Orthorhombic Sr3CaS3O from first principles

Sr3CaS3O was built from Sr3CaO4 (Cmmm) by replacing 75% of the O by S in an ordered pattern.

Method
r2SCAN: meta-GGA DFT (our DFT code), gave the structure
HSE06: hybrid DFT (our DFT code), at the r2SCAN geometry
PBEsol: plane-wave DFT (our DFT code), relaxed for itself

Computing times, on virtual CPUs of a shared AMD EPYC server
Method | k-points | One run
r2SCAN (our DFT code) | 4×4×7 | 58 s on 1 CPU
PBEsol (our DFT code) | 4×4×7 | 30 s on 1 CPU
r2SCAN+D3(BJ)-ATM (our DFT code) | 4×4×7 | 28 s on 1 CPU
MS-PBEl (VASP) | 4×4×7 | not given
HSE06 (our DFT code) | 3×3×4 | 57 s on 1 CPU
DSH (our DFT code) | 3×3×4 | 72 s on 1 CPU
One run is the wall time to compute the 8-atom cell from scratch, at fixed geometry with those k-points, plus any analysis of its bands, orbitals and charges, which differs between methods. One run of DSH (our DFT code) leaves out the run for its permittivity. Semilocal runs correct the energies, forces and stresses of HSE06 (our DFT code) for a coarse k-mesh, and a single run's time leaves them out.

The formation energy's elemental references include the S8 molecule. The HSE06 k-mesh is coarse, which can put its gap about 0.05 eV off.

Structure
The crystal is orthorhombic (Amm2). Its primitive cell in extended XYZ format, in Å:
8
Lattice="4.2003 -5.6331 0 4.2003 5.6331 0 0 0 4.1736" pbc="T T T"
S 2.111 0 2.087
S 4.238 -2.697 0
S 4.238 2.697 0
O 6.665 0 2.087
Ca 3.883 0 0
Sr 8.221 0 0
Sr 6.324 -2.5 2.087
Sr 6.324 2.5 2.087

Ca has 4 S at 2.72 to 2.74 Å.

Properties
Band gap (eV): r2SCAN gives 3.08, HSE06 gives 3.69, PBEsol gives 2.45
Formation energy (eV/atom): r2SCAN gives −2.489, PBEsol gives −2.254
Volume per atom (Å³): r2SCAN gives 24.69, PBEsol gives 23.79
Mean static permittivity: r2SCAN gives 12.3, PBEsol gives 14.0
Bulk modulus (GPa): PBEsol gives 39
Harmonic-mean electron mass (m_e): r2SCAN gives 0.547, HSE06 gives 0.526, PBEsol gives 0.524

In r2SCAN the gap is direct; the valence edge is mainly S p; the conduction edge is mainly Sr d. The hybrid DSH in our DFT code disagrees on the band gap, giving 4.65 eV.

Stability
At 0 K, r2SCAN finds no imaginary vibration at the zone centre, though the machine-learned potential MACE-MPA-0+D3(BJ) finds it unstable, with imaginary vibration at the zone centre (down to 69i cm⁻¹). Its r2SCAN energy of mixing from Sr3CaO4 and Sr3CaS4 in the Cmmm structure is +119 meV/atom.